Relaxed structures: CoNiO2

Biaxial strain was applied to CoNiO2 in the (11-20) plane. Positive strain is tensile. Indices refer to the conventional cell of the ordered crystal (R-3m). On the cubic axes of the simpler crystal in which Co and Ni aren't told apart, (11-20) is of the type {110}. The atoms and the rest of the lattice relaxed, so that the only stress is the imposed one.

CoNiO2 (R-3m), -2.4% biaxial strain in the (11-20) plane, spin-polarized, relaxed in PBE (VASP):
{"group": "C2/m", "cell": {"a": 4.923, "b": 3.017, "c": 5.193, "beta": 108.42}, "sites": [["Co", "2d", 0, 0.5, 0.5], ["Ni", "2a", 0, 0, 0], ["O", "4i", 0.2438, 0.5, 0.2455]]}

CoNiO2 (R-3m), -1.2% biaxial strain in the (11-20) plane, spin-polarized, relaxed in PBE (VASP):
{"group": "C2/m", "cell": {"a": 4.984, "b": 2.959, "c": 5.257, "beta": 108.42}, "sites": [["Co", "2d", 0, 0.5, 0.5], ["Ni", "2a", 0, 0, 0], ["O", "4i", 0.2457, 0.5, 0.2452]]}

CoNiO2 (R-3m), +1.2% biaxial strain in the (11-20) plane, spin-polarized, relaxed in PBE (VASP):
{"group": "C2/m", "cell": {"a": 5.105, "b": 2.871, "c": 5.385, "beta": 108.42}, "sites": [["Co", "2d", 0, 0.5, 0.5], ["Ni", "2a", 0, 0, 0], ["O", "4i", 0.2494, 0, 0.755]]}

CoNiO2 (R-3m), +2.4% biaxial strain in the (11-20) plane, spin-polarized, relaxed in PBE (VASP):
{"group": "C2/m", "cell": {"a": 5.165, "b": 2.835, "c": 5.449, "beta": 108.42}, "sites": [["Co", "2d", 0, 0.5, 0.5], ["Ni", "2a", 0, 0, 0], ["O", "4i", 0.2469, 0, 0.755]]}

CoNiO2 (R-3m), +2.4% biaxial strain in the (11-20) plane, other dimensions held, spin-polarized, relaxed in PBE (VASP):
{"group": "C2/m", "cell": {"a": 5.165, "b": 2.912, "c": 5.449, "beta": 108.42}, "sites": [["Co", "2d", 0, 0.5, 0.5], ["Ni", "2a", 0, 0, 0], ["O", "4i", 0.2492, 0, 0.7548]]}
